Relaxed structures: La2PtAuZn4

In La2PtAuZn4, every Au atom was replaced by Ni or Ag. Each began in the structure of La2PtAuZn4, and the atoms and the lattice relaxed within its symmetry.

La2PtAuZn4 (Amm2), relaxed in BLYP (VASP):
{"group": "Amm2", "cell": {"a": 7.453, "b": 4.614, "c": 10.316}, "sites": [["Au", "2b", 0.5, 0, 0.8706], ["La", "2a", 0, 0, 0.9963], ["La", "2b", 0.5, 0, 0.1667], ["Pt", "2a", 0, 0, 0.2879], ["Zn", "4c", 0.1847, 0, 0.7081], ["Zn", "4c", 0.3052, 0, 0.4509]]}

La2PtAuZn4 (Amm2), relaxed in r2SCAN+SOC (our DFT code):
{"group": "Amm2", "cell": {"a": 7.041, "b": 4.53, "c": 10.077}, "sites": [["Au", "2b", 0.5, 0, 0.8722], ["La", "2a", 0, 0, 0.9979], ["La", "2b", 0.5, 0, 0.1655], ["Pt", "2a", 0, 0, 0.2851], ["Zn", "4c", 0.1847, 0, 0.7116], ["Zn", "4c", 0.3088, 0, 0.4477]]}

La2PtAuZn4 (Amm2), relaxed in HSE12 (our DFT code):
{"group": "Amm2", "cell": {"a": 7.361, "b": 4.472, "c": 10.054}, "sites": [["Au", "2b", 0.5, 0, 0.8648], ["La", "2a", 0, 0, 0.0062], ["La", "2b", 0.5, 0, 0.1572], ["Pt", "2a", 0, 0, 0.2917], ["Zn", "4c", 0.1853, 0, 0.7191], ["Zn", "4c", 0.3056, 0, 0.4407]]}

La2PtAuZn4 (Amm2), relaxed in optB88-vdW (SIESTA):
{"group": "Amm2", "cell": {"a": 6.921, "b": 4.598, "c": 10.126}, "sites": [["Au", "2b", 0.5, 0, 0.8755], ["La", "2a", 0, 0, 0.9917], ["La", "2b", 0.5, 0, 0.1713], ["Pt", "2a", 0, 0, 0.282], ["Zn", "4c", 0.1853, 0, 0.7031], ["Zn", "4c", 0.3108, 0, 0.4564]]}

La2PtNiZn4 (Amm2), relaxed in PBEsol (our DFT code):
{"group": "Amm2", "cell": {"a": 7.377, "b": 4.148, "c": 9.785}, "sites": [["La", "2a", 0, 0, 0.013], ["La", "2b", 0.5, 0, 0.1406], ["Ni", "2b", 0.5, 0, 0.8677], ["Pt", "2a", 0, 0, 0.2956], ["Zn", "4c", 0.2068, 0, 0.7334], ["Zn", "4c", 0.3149, 0, 0.4279]]}

La2PtNiZn4 (Amm2), relaxed in r2SCAN+SOC (our DFT code):
{"group": "Amm2", "cell": {"a": 7.519, "b": 4.143, "c": 9.941}, "sites": [["La", "2a", 0, 0, 0.016], ["La", "2b", 0.5, 0, 0.1364], ["Ni", "2b", 0.5, 0, 0.8671], ["Pt", "2a", 0, 0, 0.297], ["Zn", "4c", 0.2081, 0, 0.7397], ["Zn", "4c", 0.3144, 0, 0.4218]]}

La2PtNiZn4 (Amm2), relaxed in HSE12 (our DFT code):
{"group": "Amm2", "cell": {"a": 7.795, "b": 4.081, "c": 9.917}, "sites": [["La", "2a", 0, 0, 0.017], ["La", "2b", 0.5, 0, 0.1359], ["Ni", "2b", 0.5, 0, 0.8644], ["Pt", "2a", 0, 0, 0.2987], ["Zn", "4c", 0.2111, 0, 0.7393], ["Zn", "4c", 0.3104, 0, 0.4225]]}

La2PtAgZn4 (Amm2), relaxed in PBEsol (our DFT code):
{"group": "Amm2", "cell": {"a": 6.903, "b": 4.532, "c": 9.979}, "sites": [["Ag", "2b", 0.5, 0, 0.8719], ["La", "2a", 0, 0, 0.9976], ["La", "2b", 0.5, 0, 0.1658], ["Pt", "2a", 0, 0, 0.2848], ["Zn", "4c", 0.1854, 0, 0.7093], ["Zn", "4c", 0.3102, 0, 0.4505]]}

La2PtAgZn4 (Amm2), relaxed in BLYP (VASP):
{"group": "Amm2", "cell": {"a": 7.299, "b": 4.681, "c": 10.364}, "sites": [["Ag", "2b", 0.5, 0, 0.8734], ["La", "2a", 0, 0, 0.9926], ["La", "2b", 0.5, 0, 0.1702], ["Pt", "2a", 0, 0, 0.2839], ["Zn", "4c", 0.1847, 0, 0.7058], ["Zn", "4c", 0.3101, 0, 0.4539]]}

La2PtAgZn4 (Amm2), relaxed in r2SCAN+SOC (our DFT code):
{"group": "Amm2", "cell": {"a": 7.012, "b": 4.566, "c": 10.068}, "sites": [["Ag", "2b", 0.5, 0, 0.8719], ["La", "2a", 0, 0, 0.9977], ["La", "2b", 0.5, 0, 0.1659], ["Pt", "2a", 0, 0, 0.2847], ["Zn", "4c", 0.1838, 0, 0.7103], ["Zn", "4c", 0.3106, 0, 0.4493]]}

La2PtAgZn4 (Amm2), relaxed in HSE06 (our DFT code):
{"group": "Amm2", "cell": {"a": 7.229, "b": 4.538, "c": 10.077}, "sites": [["Ag", "2b", 0.5, 0, 0.8679], ["La", "2a", 0, 0, 0.0023], ["La", "2b", 0.5, 0, 0.1611], ["Pt", "2a", 0, 0, 0.2887], ["Zn", "4c", 0.1844, 0, 0.7145], ["Zn", "4c", 0.3082, 0, 0.4452]]}

La2PtAgZn4 (Amm2), relaxed in HSE12 (our DFT code):
{"group": "Amm2", "cell": {"a": 7.301, "b": 4.519, "c": 10.043}, "sites": [["Ag", "2b", 0.5, 0, 0.866], ["La", "2a", 0, 0, 0.0046], ["La", "2b", 0.5, 0, 0.1586], ["Pt", "2a", 0, 0, 0.2903], ["Zn", "4c", 0.1839, 0, 0.7169], ["Zn", "4c", 0.3074, 0, 0.4431]]}

La2PtAgZn4 (Amm2), relaxed in optB88-vdW (SIESTA):
{"group": "Amm2", "cell": {"a": 6.896, "b": 4.616, "c": 10.145}, "sites": [["Ag", "2b", 0.5, 0, 0.8755], ["La", "2a", 0, 0, 0.9918], ["La", "2b", 0.5, 0, 0.1711], ["Pt", "2a", 0, 0, 0.2819], ["Zn", "4c", 0.1856, 0, 0.7028], ["Zn", "4c", 0.3128, 0, 0.4568]]}

La2PtNiZn4 (Amm2), held on the lattice of La2PtAuZn4, relaxed in r2SCAN (our DFT code):
{"group": "Amm2", "cell": {"a": 7.064, "b": 4.54, "c": 10.059}, "sites": [["La", "2a", 0, 0, 0.0103], ["La", "2b", 0.5, 0, 0.141], ["Ni", "2b", 0.5, 0, 0.8756], ["Pt", "2a", 0, 0, 0.2902], ["Zn", "4c", 0.1991, 0, 0.7334], ["Zn", "4c", 0.3182, 0, 0.4279]]}

La2PtNiZn4 (Amm2), held on the lattice of La2PtAuZn4, relaxed in PBEsol (our DFT code):
{"group": "Amm2", "cell": {"a": 6.929, "b": 4.514, "c": 9.978}, "sites": [["La", "2a", 0, 0, 0.0062], ["La", "2b", 0.5, 0, 0.1468], ["Ni", "2b", 0.5, 0, 0.876], ["Pt", "2a", 0, 0, 0.2884], ["Zn", "4c", 0.1984, 0, 0.7269], ["Zn", "4c", 0.3171, 0, 0.4342]]}

La2PtNiZn4 (Amm2), held on the lattice of La2PtAuZn4, relaxed in r2SCAN+SOC (our DFT code):
{"group": "Amm2", "cell": {"a": 7.041, "b": 4.53, "c": 10.076}, "sites": [["La", "2a", 0, 0, 0.0099], ["La", "2b", 0.5, 0, 0.1415], ["Ni", "2b", 0.5, 0, 0.8756], ["Pt", "2a", 0, 0, 0.2901], ["Zn", "4c", 0.1986, 0, 0.7333], ["Zn", "4c", 0.3179, 0, 0.4279]]}

La2PtNiZn4 (Amm2), held on the lattice of La2PtAuZn4, relaxed in HSE06 (our DFT code):
{"group": "Amm2", "cell": {"a": 7.296, "b": 4.489, "c": 10.078}, "sites": [["La", "2a", 0, 0, 0.0128], ["La", "2b", 0.5, 0, 0.1384], ["Ni", "2b", 0.5, 0, 0.8732], ["Pt", "2a", 0, 0, 0.2939], ["Zn", "4c", 0.2002, 0, 0.7353], ["Zn", "4c", 0.3173, 0, 0.4253]]}

La2PtNiZn4 (Amm2), held on the lattice of La2PtAuZn4, relaxed in HSE12 (our DFT code):
{"group": "Amm2", "cell": {"a": 7.361, "b": 4.472, "c": 10.053}, "sites": [["La", "2a", 0, 0, 0.0139], ["La", "2b", 0.5, 0, 0.1367], ["Ni", "2b", 0.5, 0, 0.8727], ["Pt", "2a", 0, 0, 0.2949], ["Zn", "4c", 0.2011, 0, 0.7369], ["Zn", "4c", 0.3172, 0, 0.4238]]}
